Relaxed structures: Hf4Nb2Al3C3

In Hf4Nb2Al3C3, one Al atom in 6 (site 2 of 2) was replaced by Zn or In. All runs used one cell of 24 atoms, in which the atoms and the lattice relaxed.

Hf4Nb2Al3C3 (C2/c), relaxed in HSE06:
{"group": "C2/c", "cell": {"a": 9.625, "b": 5.561, "c": 14.472, "beta": 102.81}, "sites": [["Al", "4e", 0, 0.1125, 0.25], ["Al", "8f", 0.1522, 0.4314, 0.7492], ["C", "4d", 0.25, 0.25, 0.5], ["C", "8f", 0.0826, 0.252, 0.0001], ["Hf", "8f", 0.1139, 0.0803, 0.5913], ["Hf", "8f", 0.218, 0.0846, 0.9087], ["Nb", "8f", 0.0574, 0.4156, 0.4185]]}

Hf4Nb2Al3C3 (C2/c), relaxed in HSEsol:
{"group": "C2/c", "cell": {"a": 9.562, "b": 5.524, "c": 14.407, "beta": 102.78}, "sites": [["Al", "4e", 0, 0.1114, 0.25], ["Al", "8f", 0.1527, 0.4309, 0.7492], ["C", "4d", 0.25, 0.25, 0.5], ["C", "8f", 0.0826, 0.252, 0.0001], ["Hf", "8f", 0.1139, 0.0804, 0.5912], ["Hf", "8f", 0.2181, 0.0846, 0.9088], ["Nb", "8f", 0.0573, 0.4156, 0.4183]]}

Zn substituting for Al (site 2 of 2) in Hf4Nb2Al3C3 (C2/c), 1 in 6, relaxed in r2SCAN:
24
Lattice="4.8214 -2.7849 0.0007 4.8248 2.7907 0.0008 -3.2188 -0.0016 14.0825" pbc="T T T"
Nb 4.001 -0.466 1.156
Hf 7.244 -0.465 1.282
Hf 0.802 -0.443 1.283
Al 4.014 -2.158 3.521
Al 2.543 0.39 3.532
Al 5.483 0.389 3.511
Hf 0.782 -0.471 5.759
Hf 7.228 -0.439 5.761
Nb 4.025 -0.465 5.888
C 0.802 1.395 7.049
C 2.405 -1.389 7.055
C 4.012 1.399 7.055
Nb 2.399 0.471 8.182
Hf -0.804 0.46 8.34
Hf 5.627 0.468 8.34
Zn 3.847 -0.363 10.548
Al 1.019 -0.382 10.574
Al 2.447 2.095 10.563
Hf 5.612 0.448 12.787
Hf -0.82 0.482 12.784
Nb 2.419 0.473 12.944
C -0.81 -1.387 14.07
C 2.396 -1.388 14.071
C 0.804 1.391 14.075

Zn substituting for Al (site 2 of 2) in Hf4Nb2Al3C3 (C2/c), 1 in 6, relaxed in PBEsol:
24
Lattice="4.7882 -2.7655 0.0005 4.7916 2.7713 0.0007 -3.1971 -0.0014 14.0272" pbc="T T T"
Nb 3.974 -0.463 1.15
Hf 7.193 -0.461 1.271
Hf 0.796 -0.441 1.272
Al 3.985 -2.154 3.507
Al 2.515 0.394 3.518
Al 5.455 0.393 3.497
Hf 0.778 -0.467 5.742
Hf 7.179 -0.437 5.743
Nb 3.997 -0.461 5.866
C 2.39 -1.377 7.027
C 0.796 1.385 7.021
C 3.984 1.386 7.028
Nb 2.382 0.468 8.154
Hf -0.799 0.458 8.306
Hf 5.588 0.465 8.306
Al 1.002 -0.383 10.532
Zn 3.827 -0.366 10.507
Al 2.431 2.091 10.522
Hf 5.573 0.446 12.737
Hf -0.815 0.479 12.736
Nb 2.402 0.47 12.889
C -0.804 -1.377 14.015
C 2.377 -1.376 14.015
C 0.799 1.378 14.019

Zn substituting for Al (site 2 of 2) in Hf4Nb2Al3C3 (C2/c), 1 in 6, relaxed in HSE06:
24
Lattice="4.8207 -2.7847 0.0005 4.823 2.7886 0.0007 -3.2185 -0.0008 14.0787" pbc="T T T"
Nb 4 -0.467 1.148
Hf 7.244 -0.467 1.283
Hf 0.802 -0.441 1.285
Al 4.013 -2.154 3.52
Al 2.546 0.388 3.531
Al 5.479 0.386 3.509
Hf 0.78 -0.472 5.755
Hf 7.226 -0.438 5.756
Nb 4.024 -0.465 5.895
C 2.408 -1.382 7.047
C 0.802 1.393 7.041
C 4.007 1.391 7.047
Nb 2.396 0.471 8.163
Hf -0.803 0.454 8.324
Hf 5.631 0.469 8.325
Zn 3.849 -0.367 10.544
Al 1.011 -0.378 10.572
Al 2.442 2.099 10.561
Hf 5.612 0.445 12.795
Hf -0.823 0.48 12.794
Nb 2.417 0.473 12.957
C -0.811 -1.387 14.073
C 2.393 -1.381 14.072
C 0.807 1.385 14.077

Zn substituting for Al (site 2 of 2) in Hf4Nb2Al3C3 (C2/c), 1 in 6, relaxed in HSEsol:
24
Lattice="4.7881 -2.7657 0.0006 4.7911 2.7707 0.0008 -3.1965 -0.0011 14.0042" pbc="T T T"
Nb 3.973 -0.464 1.144
Hf 7.195 -0.462 1.273
Hf 0.796 -0.438 1.275
Al 3.986 -2.146 3.502
Al 2.522 0.389 3.512
Al 5.448 0.388 3.491
Hf 0.776 -0.468 5.728
Hf 7.178 -0.435 5.729
Nb 3.997 -0.461 5.862
C 2.392 -1.373 7.012
C 0.797 1.384 7.006
C 3.981 1.383 7.013
Nb 2.381 0.468 8.127
Hf -0.798 0.453 8.284
Hf 5.591 0.466 8.285
Al 1.003 -0.379 10.516
Zn 3.825 -0.365 10.488
Al 2.429 2.088 10.505
Hf 5.575 0.443 12.724
Hf -0.816 0.478 12.722
Nb 2.402 0.47 12.882
C -0.805 -1.378 13.995
C 2.377 -1.372 13.996
C 0.802 1.375 14

In substituting for Al (site 2 of 2) in Hf4Nb2Al3C3 (C2/c), 1 in 6, relaxed in r2SCAN:
24
Lattice="4.8283 -2.7892 0.0012 4.8262 2.7855 0.0012 -3.2202 0.0014 14.2414" pbc="T T T"
C 5.632 -1.388 0.031
C 4.025 1.388 0.028
C 7.238 1.387 0.03
Nb 4.013 -0.472 1.197
Hf 0.806 -0.451 1.328
Hf 7.253 -0.473 1.321
Al 4.02 -2.164 3.561
Al 2.554 0.385 3.571
Al 5.496 0.377 3.552
Hf 0.792 -0.471 5.793
Hf 7.24 -0.453 5.797
Nb 4.032 -0.471 5.933
C 2.419 -1.386 7.092
C 5.631 -1.395 7.094
C 4.016 1.384 7.094
Nb 2.386 0.477 8.254
Hf -0.805 0.434 8.368
Hf 5.657 0.477 8.37
Al 0.909 -0.388 10.693
In 3.927 -0.41 10.671
Al 2.399 2.192 10.683
Hf -0.82 0.457 12.995
Hf 5.641 0.454 12.997
Nb 2.411 0.477 13.111

In substituting for Al (site 2 of 2) in Hf4Nb2Al3C3 (C2/c), 1 in 6, relaxed in PBEsol:
24
Lattice="4.792 -2.7682 0.0007 4.7903 2.7652 0.0008 -3.1975 0.0013 14.1977" pbc="T T T"
C 5.588 -1.374 0.029
C 3.997 1.375 0.027
C 7.184 1.377 0.028
Nb 3.982 -0.468 1.192
Hf 7.199 -0.469 1.311
Hf 0.8 -0.448 1.317
Al 5.463 0.381 3.539
Al 3.99 -2.159 3.55
Al 2.525 0.388 3.561
Hf 0.785 -0.467 5.782
Hf 7.185 -0.45 5.785
Nb 4.002 -0.468 5.914
C 2.402 -1.372 7.071
C 5.587 -1.385 7.073
C 3.984 1.37 7.073
Nb 2.369 0.473 8.23
Hf -0.8 0.434 8.342
Hf 5.612 0.473 8.343
In 3.898 -0.408 10.637
Al 2.383 2.182 10.65
Al 0.896 -0.39 10.661
Hf -0.815 0.456 12.955
Hf 5.596 0.451 12.956
Nb 2.393 0.473 13.069

In substituting for Al (site 2 of 2) in Hf4Nb2Al3C3 (C2/c), 1 in 6, relaxed in HSE06:
24
Lattice="4.8247 -2.7875 0.0009 4.8225 2.7836 0.0009 -3.2185 0.0013 14.2218" pbc="T T T"
C 5.624 -1.381 0.031
C 4.026 1.381 0.029
C 7.232 1.386 0.03
Nb 4.009 -0.472 1.185
Hf 7.25 -0.474 1.319
Hf 0.806 -0.448 1.326
Al 5.49 0.375 3.545
Al 4.018 -2.16 3.556
Al 2.553 0.383 3.568
Hf 0.789 -0.472 5.785
Hf 7.234 -0.451 5.789
Nb 4.03 -0.471 5.934
C 2.42 -1.379 7.081
C 5.627 -1.395 7.083
C 4.01 1.377 7.083
Nb 2.385 0.477 8.229
Hf -0.803 0.432 8.354
Hf 5.655 0.477 8.356
Al 0.907 -0.386 10.68
In 3.917 -0.406 10.654
Al 2.395 2.188 10.668
Hf -0.823 0.458 12.979
Hf 5.635 0.451 12.981
Nb 2.41 0.477 13.106

In substituting for Al (site 2 of 2) in Hf4Nb2Al3C3 (C2/c), 1 in 6, relaxed in HSEsol:
24
Lattice="4.7918 -2.7684 0.0008 4.79 2.7653 0.0009 -3.1969 0.0012 14.1511" pbc="T T T"
C 5.585 -1.371 0.029
C 3.999 1.372 0.026
C 7.183 1.377 0.028
Nb 3.981 -0.469 1.182
Hf 7.2 -0.47 1.31
Hf 0.8 -0.446 1.316
Al 3.99 -2.152 3.539
Al 2.53 0.384 3.55
Al 5.459 0.377 3.527
Hf 0.784 -0.469 5.76
Hf 7.184 -0.448 5.763
Nb 4.002 -0.468 5.902
C 2.403 -1.37 7.048
C 5.588 -1.385 7.05
C 3.982 1.368 7.05
Nb 2.369 0.474 8.194
Hf -0.798 0.431 8.316
Hf 5.615 0.473 8.317
Al 0.901 -0.386 10.627
In 3.893 -0.405 10.601
Al 2.381 2.175 10.615
Hf 5.595 0.448 12.913
Hf -0.817 0.456 12.911
Nb 2.394 0.473 13.034
